Orthorhombic MgSn2ZnO4 from first principles

This crystal was modelled from Mg3ZnO4 (Cmmm; itself made from MgO by substitution) by replacing 66.7% of the Mg by Sn in an ordered pattern.

The geometry is from r2SCAN (VASP, 520 eV cutoff) under symmetry constraints.

Computing times, on virtual CPUs of a shared server
Method | k-points | One run
r2SCAN (VASP) | 8×8×13 | 3.4 min on 6 CPUs
r2SCAN+rVV10 (VASP) | 8×8×13 | 27 min on 2 CPUs
One run is the wall time to compute the 8-atom cell from scratch, at fixed geometry with those k-points, plus any analysis of its bands, orbitals and charges, which differs between methods.

A machine-learned potential finds that this structure, once disturbed, distorts and gains at least 329 meV per atom. The density of states is a broadened average over interpolated bands, and can be 20% or more from the value at the Fermi level itself.

data_MgSn2ZnO4
_symmetry_space_group_name_H-M 'Cmmm'
_symmetry_Int_Tables_number 65
_cell_length_a 6.518
_cell_length_b 10.416
_cell_length_c 3.23
_cell_angle_alpha 90
_cell_angle_beta 90
_cell_angle_gamma 90
loop_
_atom_site_label
_atom_site_fract_x
_atom_site_fract_y
_atom_site_fract_z
O1 0 0.3108 0
O2 0.2192 0 0.5
Mg1 0 0.5 0
Sn1 0.25 0.25 0.5
Zn1 0 0 0

Property | r2SCAN
Formation energy (eV/atom) | −1.283
Volume per atom (Å³) | 13.71
Density of states within 0.4 eV of E_F (states/eV per atom) | 0.13

It has no band gap in r2SCAN, and the states at the Fermi level are mainly O p and Sn p.